Relaxed structures: Cu2CrCl6

In Cu2CrCl6, every Cl atom was replaced by F, Br or I. Each began in the structure of Cu2CrCl6, and the atoms and the lattice relaxed within its symmetry.

Cu2CrCl6 (R3), spin-polarized, relaxed in rev-vdW-DF2 (VASP):
{"group": "R3", "cell": {"a": 6.167, "c": 17.241}, "sites": [["Cl", "9b", 0.0122, 0.3094, 0.3227], ["Cl", "9b", 0.0164, 0.7023, 0.483], ["Cr", "3a", 0, 0, 0.4036], ["Cu", "3a", 0, 0, 0.1531], ["Cu", "3a", 0, 0, 0.9917]]}

Cu2CrCl6 (R3), spin-polarized, relaxed in optPBE-vdW (VASP):
{"group": "R3", "cell": {"a": 6.253, "c": 17.708}, "sites": [["Cl", "9b", 0.0103, 0.3078, 0.3238], ["Cl", "9b", 0.0137, 0.7023, 0.4822], ["Cr", "3a", 0, 0, 0.4037], ["Cu", "3a", 0, 0, 0.1517], ["Cu", "3a", 0, 0, 0.9918]]}

Cu2CrCl6 (R3), spin-polarized, relaxed in r2SCAN+rVV10 (VASP) (doubtful):
{"group": "R3", "cell": {"a": 6.164, "c": 17.303}, "sites": [["Cl", "9b", 0.0322, 0.6814, 0.1832], ["Cl", "9b", 0.0332, 0.3572, 0.3452], ["Cr", "3a", 0, 0, 0.5965], ["Cu", "3a", 0, 0, 0.007], ["Cu", "3a", 0, 0, 0.8463]]}

Cu2CrBr6 (R3), spin-polarized, relaxed in optPBE-vdW (VASP):
{"group": "R3", "cell": {"a": 6.629, "c": 19.068}, "sites": [["Br", "9b", 0.012, 0.3116, 0.3233], ["Br", "9b", 0.015, 0.7007, 0.4829], ["Cr", "3a", 0, 0, 0.4034], ["Cu", "3a", 0, 0, 0.1441], ["Cu", "3a", 0, 0, 0.9989]]}

Cu2CrI6 (R3), spin-polarized, relaxed in optPBE-vdW (VASP):
{"group": "R3", "cell": {"a": 7.111, "c": 20.922}, "sites": [["Cr", "3a", 0, 0, 0.5966], ["Cu", "3a", 0, 0, 0.8619], ["Cu", "3a", 0, 0, 0.9959], ["I", "9b", 0.0302, 0.3515, 0.3434], ["I", "9b", 0.0306, 0.6817, 0.1834]]}

Cu2CrI6 (R3), spin-polarized, relaxed in r2SCAN+rVV10 (VASP):
{"group": "R3", "cell": {"a": 6.991, "c": 20.468}, "sites": [["Cr", "3a", 0, 0, 0.5967], ["Cu", "3a", 0, 0, 0.8617], ["Cu", "3a", 0, 0, 0.9947], ["I", "9b", 0.0275, 0.349, 0.3445], ["I", "9b", 0.0281, 0.6828, 0.1827]]}

Cu2CrBr6 (R3), held on the lattice of Cu2CrCl6, spin-polarized, relaxed in rev-vdW-DF2 (VASP):
{"group": "R3", "cell": {"a": 6.167, "c": 17.241}, "sites": [["Br", "9b", 0.0044, 0.3429, 0.9697], ["Br", "9b", 0.0218, 0.6833, 0.4688], ["Cr", "3a", 0, 0, 0.3877], ["Cu", "3a", 0, 0, 0.0517], ["Cu", "3a", 0, 0, 0.2104]]}

Cu2CrBr6 (R3), held on the lattice of Cu2CrCl6, spin-polarized, relaxed in optPBE-vdW (VASP):
{"group": "R3", "cell": {"a": 6.253, "c": 17.705}, "sites": [["Br", "9b", 0.0028, 0.6517, 0.8653], ["Br", "9b", 0.0119, 0.3413, 0.3629], ["Cr", "3a", 0, 0, 0.6119], ["Cu", "3a", 0, 0, 0.7891], ["Cu", "3a", 0, 0, 0.9492]]}

Cu2CrBr6 (R3), held on the lattice of Cu2CrCl6, spin-polarized, relaxed in r2SCAN+rVV10 (VASP) (doubtful):
{"group": "R3", "cell": {"a": 6.164, "c": 17.301}, "sites": [["Br", "9b", 0.0027, 0.3272, 0.303], ["Br", "9b", 0.0158, 0.6783, 0.4686], ["Cr", "3a", 0, 0, 0.3875], ["Cu", "3a", 0, 0, 0.051], ["Cu", "3a", 0, 0, 0.2119]]}
